Relaxed structures: Cs2HfBrI5

One point defect at a time was put into Cs2HfBrI5: I-on-Hf antisite; Hf interstitial; H interstitial. The perfect cell has 36 atoms. Its lattice was held, and the atoms relaxed.

Cs2HfBrI5 (I4mm), relaxed in PBEsol:
{"group": "I4mm", "cell": {"a": 8.129, "c": 11.309}, "sites": [["Br", "2a", 0, 0, 0.9815], ["Cs", "4b", 0, 0.5, 0.4999], ["Hf", "2a", 0, 0, 0.7539], ["I", "2a", 0, 0, 0.5032], ["I", "8c", 0.2465, 0.2465, 0.7499]]}

A neutral I-on-Hf antisite in Cs2HfBrI5 (I4mm), 36-atom cell, spin-polarized, relaxed in PBEsol:
36
Lattice="-8.1286 -8.1286 0 -8.1286 8.1286 0 0 -8.1286 -11.3086" pbc="T T T"
I -4.064 -4.065 -11.185
I -6.071 -10.187 -8.562
I -14.197 -6.07 -8.555
I -10.186 -6.072 -8.562
I -10.188 -2.061 -8.555
Hf -12.192 -4.065 -8.522
I -10.187 -10.188 -8.426
I -6.069 -6.071 -8.426
I -2.06 -6.069 -8.413
Hf -4.064 -4.065 -8.353
I -6.068 -2.062 -8.413
Br -12.192 -4.065 -5.957
Br -4.064 -4.065 -5.786
I -8.128 -8.13 -5.699
Cs -12.238 -8.039 -5.648
Cs -16.166 -4.111 -5.648
Cs -8.218 -4.02 -5.648
Cs -12.147 -0.092 -5.648
I -8.128 -0.001 -5.61
I -10.435 -5.823 -2.91
I -13.95 -2.308 -2.91
I -8.128 -8.13 -2.844
I -6.075 -6.077 -2.818
I -2.053 -2.054 -2.818
I -10.117 -1.99 -2.813
I -6.117 -2.012 -2.831
Hf -8.128 -0.001 -2.763
I -10.139 2.01 -2.831
I -6.14 1.987 -2.813
Br -8.128 -0.001 -0.196
Br -8.128 -8.13 -0.12
Cs -8.208 -4.1 -0.03
I -4.064 -4.065 -0.047
Cs -12.227 -0.081 -0.03
Cs -4.029 0.079 -0.03
Cs -8.048 4.098 -0.03

A neutral I-on-Hf antisite in Cs2HfBrI5 (I4mm), 36-atom cell, spin-polarized, relaxed in r2SCAN:
36
Lattice="-8.3227 -8.3227 0 -8.3227 8.3227 0 0 -8.3227 -11.5634" pbc="T T T"
I -4.161 -4.162 -11.395
I -6.186 -10.46 -8.75
I -14.507 -6.186 -8.747
I -10.459 -6.187 -8.75
Hf -12.484 -4.162 -8.718
I -10.46 -2.139 -8.747
I -10.46 -10.461 -8.603
I -6.185 -6.186 -8.603
I -2.139 -6.184 -8.597
I -6.183 -2.14 -8.597
Hf -4.161 -4.162 -8.541
Br -12.484 -4.162 -6.138
Br -4.161 -4.162 -5.958
I -8.322 -8.324 -5.787
Cs -12.536 -8.227 -5.778
Cs -16.548 -4.215 -5.778
Cs -8.419 -4.11 -5.778
Cs -12.431 -0.098 -5.778
I -8.322 -0.001 -5.698
I -10.67 -5.976 -2.984
I -14.297 -2.349 -2.984
I -8.322 -8.324 -2.915
I -6.253 -6.255 -2.898
I -2.068 -2.07 -2.898
I -10.327 -2.006 -2.869
I -6.294 -2.03 -2.887
I -10.351 2.027 -2.887
I -6.318 2.004 -2.869
Hf -8.322 -0.001 -2.825
Br -8.322 -8.324 -0.168
Br -8.322 -0.001 -0.241
Cs -8.404 -4.196 -0.03
I -4.161 -4.162 -0.009
Cs -12.517 -0.083 -0.03
Cs -4.128 0.081 -0.03
Cs -8.24 4.193 -0.03

A neutral Hf interstitial in Cs2HfBrI5 (I4mm), 36-atom cell, spin-polarized, relaxed in PBEsol:
37
Lattice="-8.1286 -8.1286 0 -8.1286 8.1286 0 0 -8.1286 -11.3086" pbc="T T T"
Cs -8.276 -12.305 -11.108
Cs -3.952 -7.981 -11.108
I -4.026 -4.103 -11.14
I -6.167 -1.961 -8.786
I -10.223 -6.034 -8.706
Hf -12.245 -4.012 -8.581
I -6.11 -10.147 -8.528
I -14.188 -6.064 -8.505
I -10.193 -2.069 -8.505
I -10.3 -10.067 -8.272
I -6.19 -5.957 -8.272
I -2.105 -6.024 -8.229
Hf -4.174 -3.955 -8.227
Hf -5.704 -2.424 -6.091
Br -12.245 -4.012 -5.955
I -7.767 -0.361 -5.765
Cs -8.054 -12.136 -5.691
Cs -4.121 -8.203 -5.691
Cs -11.753 -7.538 -5.615
Cs -8.719 -4.504 -5.615
Br -3.915 -4.213 -5.571
I -8.058 -8.199 -5.538
I -5.923 -2.206 -3.194
I -9.944 1.816 -3.006
I -10.005 -2.12 -2.903
I -6.008 1.877 -2.903
I -6.053 -6.212 -2.78
I -14.15 -2.107 -2.798
I -1.917 -2.075 -2.78
Hf -7.963 -0.165 -2.832
Hf -8.015 -8.242 -2.677
I -10.04 -6.217 -2.598
Br -7.784 -0.344 -0.303
I -4.148 -3.981 -0.07
Br -16.149 -0.108 -0.117
Cs -12.081 -0.104 -0.099
Cs -8.024 3.953 -0.099

A neutral Hf interstitial in Cs2HfBrI5 (I4mm), 36-atom cell, spin-polarized, relaxed in r2SCAN:
37
Lattice="-8.3227 -8.3227 0 -8.3227 8.3227 0 0 -8.3227 -11.5634" pbc="T T T"
Cs -8.475 -12.557 -11.401
Cs -4.088 -8.17 -11.401
I -4.126 -4.197 -11.348
I -6.3 -2.023 -8.974
I -10.507 -6.138 -8.887
Hf -12.549 -4.096 -8.78
I -6.235 -10.41 -8.697
I -14.507 -6.161 -8.722
I -10.484 -2.138 -8.722
I -10.611 -10.309 -8.397
I -2.189 -6.133 -8.41
I -6.336 -6.034 -8.397
Hf -4.279 -4.044 -8.411
Hf -5.834 -2.489 -6.248
Br -12.54 -4.105 -6.14
I -7.931 -0.392 -5.921
Cs -16.573 -4.145 -5.771
Cs -12.5 -0.072 -5.771
Cs -12.057 -7.692 -5.7
Cs -8.953 -4.588 -5.7
Br -4.032 -4.291 -5.719
I -8.26 -8.385 -5.608
I -6.055 -2.267 -3.333
I -10.135 1.813 -3.085
I -10.229 -2.167 -2.992
I -6.156 1.906 -2.992
I -14.521 -2.124 -2.854
Hf -8.115 -0.207 -2.918
I -6.227 -6.394 -2.817
I -1.929 -2.095 -2.817
Hf -8.206 -8.44 -2.723
I -10.247 -6.398 -2.635
Br -7.947 -0.376 -0.362
Br -16.525 -0.12 -0.154
Cs -12.299 -0.123 -0.147
Cs -8.2 3.977 -0.147
I -4.263 -4.06 -0.033

A neutral H interstitial in Cs2HfBrI5 (I4mm), 36-atom cell, spin-polarized, relaxed in PBEsol:
37
Lattice="-8.1286 -8.1286 0 -8.1286 8.1286 0 0 -8.1286 -11.3086" pbc="T T T"
Cs -8.051 -12.239 -11.276
Cs -12.13 -8.161 -11.276
I -12.111 -4.092 -11.282
I -4.122 -4.232 -11.149
I -10.121 -10.231 -8.466
I -5.998 -10.224 -8.476
I -14.126 -6.108 -8.485
I -10.114 -6.108 -8.476
I -10.109 -2.09 -8.492
I -2.023 -6.133 -8.409
Hf -12.116 -4.097 -8.448
I -6.023 -2.133 -8.409
I -6.054 -6.163 -8.32
Hf -3.969 -4.079 -8.305
H -6.958 -7.068 -6.72
Br -12.108 -4.089 -5.86
I -8.055 -8.165 -5.684
Br -3.994 -4.104 -5.75
Cs -4.098 0.014 -5.652
Cs -8.004 3.921 -5.652
Cs -8.151 -3.932 -5.578
Cs -11.951 -0.132 -5.578
I -8.065 -0.046 -5.561
I -1.856 -1.966 -2.986
I -10.011 -6.126 -2.858
I -6.001 -6.111 -2.899
I -14.144 -1.992 -2.858
I -6.032 -2.021 -2.785
I -10.04 1.987 -2.785
I -6.026 1.993 -2.818
Hf -7.979 -8.089 -2.711
I -10.042 -2.023 -2.689
Hf -8.028 -0.009 -2.702
Br -8.042 -8.152 -0.166
Br -7.994 0.025 -0.134
Cs -3.947 -0.079 -0.033
Cs -8.098 4.071 -0.033
